Relaxed structures: Ni5Cu7

Hydrostatic pressure was applied to Ni5Cu7. The atoms and the lattice relaxed at each pressure.

Ni5Cu7 (P3m1), at 1.5 GPa, spin-polarized, relaxed in PBEsol (VASP):
{"group": "P3m1", "cell": {"a": 2.477, "c": 24.441}, "sites": [["Cu", "1a", 0, 0, 0.1651], ["Cu", "1a", 0, 0, 0.3349], ["Cu", "1a", 0, 0, 0.667], ["Cu", "1a", 0, 0, 0.9991], ["Cu", "1b", "1/3", "2/3", 0.7519], ["Cu", "1c", "2/3", "1/3", 0.25], ["Cu", "1c", "2/3", "1/3", 0.582], ["Ni", "1a", 0, 0, 0.4987], ["Ni", "1a", 0, 0, 0.8352], ["Ni", "1b", "1/3", "2/3", 0.0822], ["Ni", "1b", "1/3", "2/3", 0.4181], ["Ni", "1c", "2/3", "1/3", 0.9157]]}

Ni5Cu7 (P3m1), at 1.5 GPa, spin-polarized, relaxed in r2SCAN (VASP):
{"group": "P3m1", "cell": {"a": 2.487, "c": 24.556}, "sites": [["Cu", "1a", 0, 0, 0.1651], ["Cu", "1a", 0, 0, 0.3347], ["Cu", "1a", 0, 0, 0.6669], ["Cu", "1a", 0, 0, 0.9994], ["Cu", "1b", "1/3", "2/3", 0.7518], ["Cu", "1c", "2/3", "1/3", 0.2499], ["Cu", "1c", "2/3", "1/3", 0.582], ["Ni", "1a", 0, 0, 0.4983], ["Ni", "1a", 0, 0, 0.8355], ["Ni", "1b", "1/3", "2/3", 0.0823], ["Ni", "1b", "1/3", "2/3", 0.4185], ["Ni", "1c", "2/3", "1/3", 0.9155]]}

Ni5Cu7 (P3m1), at 4.5 GPa, spin-polarized, relaxed in PBEsol (VASP):
{"group": "P3m1", "cell": {"a": 2.465, "c": 24.324}, "sites": [["Cu", "1a", 0, 0, 0.1652], ["Cu", "1a", 0, 0, 0.3348], ["Cu", "1a", 0, 0, 0.667], ["Cu", "1a", 0, 0, 0.9991], ["Cu", "1b", "1/3", "2/3", 0.7518], ["Cu", "1c", "2/3", "1/3", 0.25], ["Cu", "1c", "2/3", "1/3", 0.5821], ["Ni", "1a", 0, 0, 0.4988], ["Ni", "1a", 0, 0, 0.8351], ["Ni", "1b", "1/3", "2/3", 0.0822], ["Ni", "1b", "1/3", "2/3", 0.4181], ["Ni", "1c", "2/3", "1/3", 0.9157]]}
